Relaxed structures: Sn3Ge5

In Sn3Ge5, every Sn atom was replaced by Si or Pb. Each began in the structure of Sn3Ge5, and the atoms and the lattice relaxed within its symmetry.

Sn3Ge5 (Pmm2), relaxed in r2SCAN (VASP):
{"group": "Pmm2", "cell": {"a": 4.255, "b": 8.488, "c": 6.041}, "sites": [["Ge", "1a", 0, 0, 0.0167], ["Ge", "1c", 0.5, 0, 0.2424], ["Ge", "1d", 0.5, 0.5, 0.2739], ["Ge", "2h", 0.5, 0.2432, 0.4834], ["Sn", "1b", 0, 0.5, 0.018], ["Sn", "2g", 0, 0.2382, 0.7412]]}

Sn3Ge5 (Pmm2), relaxed in PBEsol (VASP):
{"group": "Pmm2", "cell": {"a": 4.242, "b": 8.475, "c": 6.027}, "sites": [["Ge", "1a", 0, 0, 0.0173], ["Ge", "1c", 0.5, 0, 0.2427], ["Ge", "1d", 0.5, 0.5, 0.2744], ["Ge", "2h", 0.5, 0.2431, 0.4828], ["Sn", "1b", 0, 0.5, 0.0174], ["Sn", "2g", 0, 0.238, 0.7413]]}

Si3Ge5 (Pmm2), relaxed in r2SCAN (VASP):
{"group": "Pmm2", "cell": {"a": 3.946, "b": 7.884, "c": 5.574}, "sites": [["Ge", "1a", 0, 0, 0.9945], ["Ge", "1c", 0.5, 0, 0.2525], ["Ge", "1d", 0.5, 0.5, 0.2417], ["Ge", "2h", 0.5, 0.2524, 0.5058], ["Si", "1b", 0, 0.5, 0.9945], ["Si", "2g", 0, 0.2539, 0.7525]]}

Si3Ge5 (Pmm2), relaxed in PBEsol (VASP):
{"group": "Pmm2", "cell": {"a": 3.942, "b": 7.878, "c": 5.57}, "sites": [["Ge", "1a", 0, 0, 0.9944], ["Ge", "1c", 0.5, 0, 0.2525], ["Ge", "1d", 0.5, 0.5, 0.2417], ["Ge", "2h", 0.5, 0.2524, 0.5059], ["Si", "1b", 0, 0.5, 0.9946], ["Si", "2g", 0, 0.2539, 0.7525]]}

Pb3Ge5 (Pmm2), relaxed in PBEsol (VASP):
{"group": "Pmm2", "cell": {"a": 4.36, "b": 8.469, "c": 6.311}, "sites": [["Ge", "1a", 0, 0, 0.032], ["Ge", "1c", 0.5, 0, 0.2397], ["Ge", "1d", 0.5, 0.5, 0.2815], ["Ge", "2h", 0.5, 0.2406, 0.477], ["Pb", "1b", 0, 0.5, 0.0255], ["Pb", "2g", 0, 0.2307, 0.7337]]}

Pb3Ge5 (Pmm2), held on the lattice of Sn3Ge5, relaxed in r2SCAN (VASP):
{"group": "Pmm2", "cell": {"a": 4.255, "b": 8.488, "c": 6.041}, "sites": [["Ge", "1a", 0, 0, 0.0282], ["Ge", "1c", 0.5, 0, 0.2405], ["Ge", "1d", 0.5, 0.5, 0.2841], ["Ge", "2h", 0.5, 0.2411, 0.4751], ["Pb", "1b", 0, 0.5, 0.0221], ["Pb", "2g", 0, 0.2324, 0.7374]]}

Pb3Ge5 (Pmm2), held on the lattice of Sn3Ge5, relaxed in PBEsol (VASP):
{"group": "Pmm2", "cell": {"a": 4.242, "b": 8.476, "c": 6.027}, "sites": [["Ge", "1a", 0, 0, 0.0307], ["Ge", "1c", 0.5, 0, 0.2412], ["Ge", "1d", 0.5, 0.5, 0.2843], ["Ge", "2h", 0.5, 0.2413, 0.4743], ["Pb", "1b", 0, 0.5, 0.0205], ["Pb", "2g", 0, 0.2312, 0.7373]]}
